Relaxed structures: HfTi3C2N2

The amount of O in HfTi3C2N2 was varied, by putting it in place of one N atom (next to 2 Hf and 4 Ti) in cells of 32 and 16 atoms. In each cell the atoms and the lattice relaxed.

O substituting for N (next to 2 Hf and 4 Ti) in HfTi3C2N2 (Pmmm), 12.5% O, relaxed in r2SCAN (VASP):
{"group": "Fmmm", "cell": {"a": 8.659, "b": 12.436, "c": 12.458}, "sites": [["C", "32p", 0.2489, 0.1245, 0.3709], ["Hf", "8e", 0.25, 0.25, 0], ["Hf", "8g", 0.2481, 0, 0], ["N", "4a", 0, 0, 0], ["N", "8c", 0, 0.25, 0.25], ["N", "8h", 0, 0.2489, 0.5], ["N", "8i", 0, 0, 0.2504], ["O", "4b", 0, 0, 0.5], ["Ti", "8d", 0.25, 0, 0.25], ["Ti", "8f", 0.25, 0.25, 0.25], ["Ti", "16m", 0, 0.1261, 0.1311], ["Ti", "16m", 0, 0.131, 0.3639]]}

O substituting for N (next to 2 Hf and 4 Ti) in HfTi3C2N2 (Pmmm), 12.5% O, relaxed in PBEsol (VASP):
{"group": "Fmmm", "cell": {"a": 8.605, "b": 12.335, "c": 12.36}, "sites": [["C", "32p", 0.2489, 0.1246, 0.3703], ["Hf", "8e", 0.25, 0.25, 0], ["Hf", "8g", 0.2486, 0, 0], ["N", "4a", 0, 0, 0], ["N", "8c", 0, 0.25, 0.25], ["N", "8h", 0, 0.2488, 0.5], ["N", "8i", 0, 0, 0.2504], ["O", "4b", 0, 0, 0.5], ["Ti", "8d", 0.25, 0, 0.25], ["Ti", "8f", 0.25, 0.25, 0.25], ["Ti", "16m", 0, 0.1259, 0.1308], ["Ti", "16m", 0, 0.1308, 0.3641]]}

O substituting for N (next to 2 Hf and 4 Ti) in HfTi3C2N2 (Pmmm), 25% O, relaxed in r2SCAN (VASP):
{"group": "Fmmm", "cell": {"a": 6.227, "b": 8.648, "c": 12.485}, "sites": [["C", "16j", 0.25, 0.25, 0.1287], ["Hf", "8h", 0, 0.2467, 0.5], ["N", "4b", 0, 0, 0.5], ["N", "8i", 0, 0, 0.2486], ["O", "4a", 0, 0, 0], ["Ti", "8c", 0, 0.25, 0.25], ["Ti", "16n", 0.2429, 0, 0.3634]]}

O substituting for N (next to 2 Hf and 4 Ti) in HfTi3C2N2 (Pmmm), 25% O, relaxed in PBEsol (VASP):
{"group": "Fmmm", "cell": {"a": 6.176, "b": 8.595, "c": 12.386}, "sites": [["C", "16j", 0.25, 0.25, 0.1293], ["Hf", "8h", 0, 0.2473, 0.5], ["N", "4b", 0, 0, 0.5], ["N", "8i", 0, 0, 0.2487], ["O", "4a", 0, 0, 0], ["Ti", "8c", 0, 0.25, 0.25], ["Ti", "16n", 0.2428, 0, 0.3638]]}
